Relaxed structures: Ti2InC

One point defect at a time was put into Ti2InC: C vacancy; C interstitial. The perfect cell has 32 atoms. Its lattice was held, and the atoms relaxed.

A neutral C vacancy in Ti2InC (P63/mmc), 32-atom cell, relaxed in PBEsol (VASP):
{"group": "P-3m1", "cell": {"a": 6.217, "c": 14.032}, "sites": [["C", "1a", 0, 0, 0], ["C", "3e", 0, 0.5, 0], ["C", "3f", 0, 0.5, 0.5], ["In", "2d", "1/3", "2/3", 0.2487], ["In", "6i", 0.1664, 0.3329, 0.75], ["Ti", "2d", "1/3", "2/3", 0.5795], ["Ti", "2d", "1/3", "2/3", 0.9213], ["Ti", "6i", 0.1665, 0.3331, 0.0787], ["Ti", "6i", 0.1734, 0.3467, 0.4196]]}

A neutral C interstitial in Ti2InC (P63/mmc), 32-atom cell, relaxed in PBEsol (VASP):
{"group": "P3m1", "cell": {"a": 6.217, "c": 14.032}, "sites": [["C", "1b", "1/3", "2/3", 0.0019], ["C", "1b", "1/3", "2/3", 0.4876], ["C", "1b", "1/3", "2/3", 0.6527], ["C", "3d", 0.3335, 0.1668, 0.0014], ["C", "3d", 0.3388, 0.1694, 0.4984], ["In", "1a", 0, 0, 0.751], ["In", "1c", "2/3", "1/3", 0.249], ["In", "3d", 0.1656, 0.3312, 0.25], ["In", "3d", 0.5031, 0.0062, 0.7552], ["Ti", "1a", 0, 0, 0.0799], ["Ti", "1a", 0, 0, 0.4235], ["Ti", "1c", "2/3", "1/3", 0.577], ["Ti", "1c", "2/3", "1/3", 0.9231], ["Ti", "3d", 0.1665, 0.333, 0.9234], ["Ti", "3d", 0.1694, 0.3387, 0.5789], ["Ti", "3d", 0.5001, 0.0001, 0.0801], ["Ti", "3d", 0.5007, 0.0013, 0.4188]]}
